Crystal record: NaFe4V3O12 (P-1)

The starting structure is that of NaV4Mn3O12 (R-3), with V replaced by Fe, and Mn replaced by V.

Method
VASP relaxed the atoms and the lattice in PBE+U, with PBE PAW potentials (O, Na_pv, V_pv, Fe_pv), a 520 eV cutoff, Gaussian smearing of 0.05 eV, U = 3.25 eV on V d, U = 5.3 eV on Fe d and 5×5×5 k-points along the computed cell's own vectors. r2SCAN was run once at that geometry, with no U, from the same starting spins. The spins are collinear and spin–orbit coupling is left out, so no moment has an orbital part. An atom's moment is the part within a sphere round it, so the atoms' moments needn't add up to the cell's. In a test, such moments on V to Ni lay typically 0.2 to 0.4 μB from measured ordered moments. In a test, a search of spin orders like the one below ended with antiparallel spins for three in four known antiferromagnets, and with parallel ones for seven in eight ferromagnets.

Computing times, on virtual CPUs of a shared server
Method | k-points | Work | Runs | Total CPU time
PBE+U (VASP) | 5×5×5 | 1 cell of 20 atoms, relaxed | 6 | 8.3 h
r2SCAN (VASP) | 5×5×5 | 1 cell of 20 atoms, fixed geometry | 1 | 2.7 h
A total includes any relaxation, mostly from another method's geometry, and further runs for band edges, spin states, other properties or references, whose cells and meshes can differ.

The relaxed crystal lies within 0.1 Å of the higher symmetry R-3. In a test of crystals so near a higher symmetry, about one in twenty had stopped over 1 meV per atom short of its minimum. The PBE+U formation energy is against the pure elements, each relaxed by the same method but with no U on V or Fe. It includes the fitted corrections of Wang et al. (2021) that the Materials Project uses: −0.687 eV for each O, −1.700 eV for each V and −2.256 eV for each Fe. In a test on known compounds, such values lay typically 0.05 eV per atom from measured enthalpies, and over 0.18 in one case of ten. It doesn't show whether the crystal is stable against other compounds.

Structure
The crystal is triclinic, P-1 (No. 2), with a = 5.975 Å, b = 6.679 Å, c = 6.685 Å, α = 111.4°, β = 107.2°, γ = 107.5°. These and the sites are of the conventional cell, and the computed one has 20 atoms.

Element | Site | Position | Spin moment in PBE+U (μB) | Spin moment in r2SCAN (μB)
O | 2i | 0.7862, 0.1481, 0.3971 | −0.08 | −0.09
O | 2i | 0.1155, 0.4205, 0.2686 | −0.03 | −0.04
O | 2i | 0.6118, 0.3957, 0.2489 | 0.10 | 0.15
O | 2i | 0.1552, 0.2672, 0.8499 | −0.16 | −0.19
O | 2i | 0.3620, 0.7529, 0.1460 | −0.09 | −0.10
O | 2i | 0.3061, 0.1522, 0.4213 | 0.03 | 0.04
Na | 1a | 0, 0, 0 | 0.00 | 0.00
V | 1g | 0, 1/2, 1/2 | 0.98 | 0.93
V | 1e | 1/2, 1/2, 0 | 0.99 | 0.94
V | 1f | 1/2, 0, 1/2 | −1.01 | −0.97
Fe | 1d | 1/2, 0, 0 | 3.76 | 3.64
Fe | 1b | 0, 0, 1/2 | −4.27 | −4.06
Fe | 1c | 0, 1/2, 0 | −4.29 | −4.08
Fe | 1h | 1/2, 1/2, 1/2 | 4.28 | 4.07

Results
Property | Method and value
Net spin moment of the 20-atom cell | PBE+U gives 0.00 μB, r2SCAN gives 0.00 μB
Formation energy | PBE+U gives −1.957 eV/atom
Volume | PBE+U gives 10.53 Å³ per atom

In PBE+U the state given has antiparallel spins that cancel, and a gap at the computed k-points. Its spins started with sizes of 3 μB on V and 5 μB on Fe. The crystal was first relaxed from a start with parallel spins, and two other patterns of signs were then tried at that geometry. The lower lay 22 meV per atom of Fe or V below the first state, so it was relaxed in its turn and is the one given. The first had parallel spins, with a net moment of 22.00 μB for this cell. An order that wasn't tried may lie lower. The relaxation kept the symmetry of the atoms and their starting spins. Any distortions of under 0.02 Å were then averaged out. The crystal started in the space group R-3 and ended in P-1. That change may belong to this one state at 0 K, and need not be seen in a sample.